Crystal record: LaHg2Tl (Fm-3m)

The starting structure is Materials Project mp-972971.

Structure relaxed by PBEsol in the program VASP. Relaxed separately: the machine-learned potential PET-MAD-S 1.6, r2SCAN (VASP) and BLYP (Quantum ESPRESSO).

Computing times, on virtual CPUs of a shared Intel Xeon server
Method | k-points | One run
PBEsol (VASP) | 8×8×8 | not given
BLYP (Quantum ESPRESSO) | 8×8×8 | 98 s on 4 CPUs
r2SCAN (VASP) | 8×8×8 | not given
PET-MAD-S 1.6 | n/a | under 1 s on 1 CPU
One run is the wall time to compute the 4-atom cell from scratch, at fixed geometry with those k-points, plus any analysis of its bands, orbitals and charges, which differs between methods.

The Fermi velocity is from interpolated bands, which at times puts it 10 to 20% too low. The density of states is a broadened average over interpolated bands, and can be 20% or more from the value at the Fermi level itself.

data_LaHg2Tl
_symmetry_space_group_name_H-M 'Fm-3m'
_symmetry_Int_Tables_number 225
_cell_length_a 7.427
_cell_length_b 7.427
_cell_length_c 7.427
_cell_angle_alpha 90
_cell_angle_beta 90
_cell_angle_gamma 90
loop_
_atom_site_label
_atom_site_fract_x
_atom_site_fract_y
_atom_site_fract_z
La1 0 0 0.5
Hg1 0.25 0.25 0.25
Tl1 0 0 0

Formation energy (eV/atom): PBEsol gives −0.486, PET-MAD-S 1.6 gives −0.448
Volume per atom (Å³): PBEsol gives 25.60, PET-MAD-S 1.6 gives 26.09, r2SCAN gives 26.75, BLYP gives 29.89
Bulk modulus (GPa): PBEsol gives 61, PET-MAD-S 1.6 gives 51, r2SCAN gives 55
Density of states at E_F (states/eV per atom): PBEsol gives 0.37, r2SCAN gives 0.37, BLYP gives 0.48
Shear modulus (GPa): PBEsol gives 14, PET-MAD-S 1.6 gives 9, r2SCAN gives 11
Debye temperature from elasticity (K): PBEsol gives 125, PET-MAD-S 1.6 gives 101, r2SCAN gives 110
Highest phonon at Γ (cm⁻¹): PBEsol gives 109, PET-MAD-S 1.6 gives 102
Mean Fermi velocity (10⁵ m/s): PBEsol gives 5.9, r2SCAN gives 6.1, BLYP gives 5.0

It has no band gap in PBEsol. With 11×11×11 k-points in place of 8×8×8, PBEsol gives a density of states at E_F of 0.40 states/eV per atom.

At 0 K, PBEsol finds no imaginary vibration at the zone centre.